Computed properties of In2MnTi2S6 (C2/m)

This crystal was derived from In2MnZr2S6 (C2/m) by replacing Zr by Hf, then replacing Hf by Ti.

Structure relaxed by r2SCAN in the program VASP. Relaxed separately: PBEsol (GPAW) and the machine-learned potential SevenNet-l3i5.

Computing times, on virtual CPUs of a shared Intel Xeon server
Method | k-points | One run
r2SCAN (VASP) | 6×6×5 | not given
PBEsol (GPAW) | 6×6×5 | 5.1 min on 8 CPUs
LAK (VASP) | 6×6×5 | not given
mBEEF (VASP) | 6×6×5 | not given
HSE06 (VASP) | 4×4×3 | not given
SevenNet-l3i5 | n/a | under 1 s on 1 CPU
PBEsol+DMFT (w2dynamics) | 6×6×4 | not given
One run is the wall time to compute the 11-atom cell from scratch, at fixed geometry with those k-points, plus any analysis of its bands, orbitals and charges, which differs between methods. DMFT's k-points and times are for primitive cells, which can have fewer atoms, and one run covers its bands and all the iterations of its loop.

r2SCAN tends to overstate a metal's moments. The formation energy's elemental references include antiferromagnetic fcc Mn and the S8 molecule. The density of states is a broadened average over interpolated bands, and can be 20% or more from the value at the Fermi level itself. The spins were started parallel, and another order may lie lower.

data_In2MnTi2S6
_symmetry_space_group_name_H-M 'C2/m'
_symmetry_Int_Tables_number 12
_cell_length_a 6.162
_cell_length_b 10.704
_cell_length_c 7.467
_cell_angle_alpha 90
_cell_angle_beta 105.28
_cell_angle_gamma 90
loop_
_atom_site_label
_atom_site_fract_x
_atom_site_fract_y
_atom_site_fract_z
S1 0.7164 0 0.1909
S2 0.2348 0.1742 0.1943
Mn1 0 0 0
Ti1 0 0.3332 0
In1 0 0.1624 0.5

Formation energy (eV/atom): r2SCAN gives −1.120, PBEsol gives −0.921, SevenNet-l3i5 gives −0.898
Spin moment per atom (μB): r2SCAN gives 0.45, PBEsol gives 0.34
Volume per atom (Å³): r2SCAN gives 21.59, PBEsol gives 19.80, SevenNet-l3i5 gives 21.81
Density of states within 0.4 eV of E_F (states/eV per atom): r2SCAN gives 0.33, PBEsol gives 0.53

It has no band gap in r2SCAN, and the states at the Fermi level are mainly Ti d. Dynamical mean-field theory (PBEsol+DMFT in w2dynamics; U = 6 eV and J = 0.76 eV on Mn d; U = 3.7 eV and J = 0.57 eV on Ti d; a static U of 3 eV on S p) describes the paramagnet at 600 K. Such results depend on U and J, and some true Mott insulators stay metals. The paramagnet is a metal whose carriers scatter off the localised d electrons of Mn, so no mass enhancement is given. It has unscreened d moments of up to 4.6 μB.

At 0 K, SevenNet-l3i5 finds it unstable, with imaginary vibration at the zone centre (down to 50i cm⁻¹).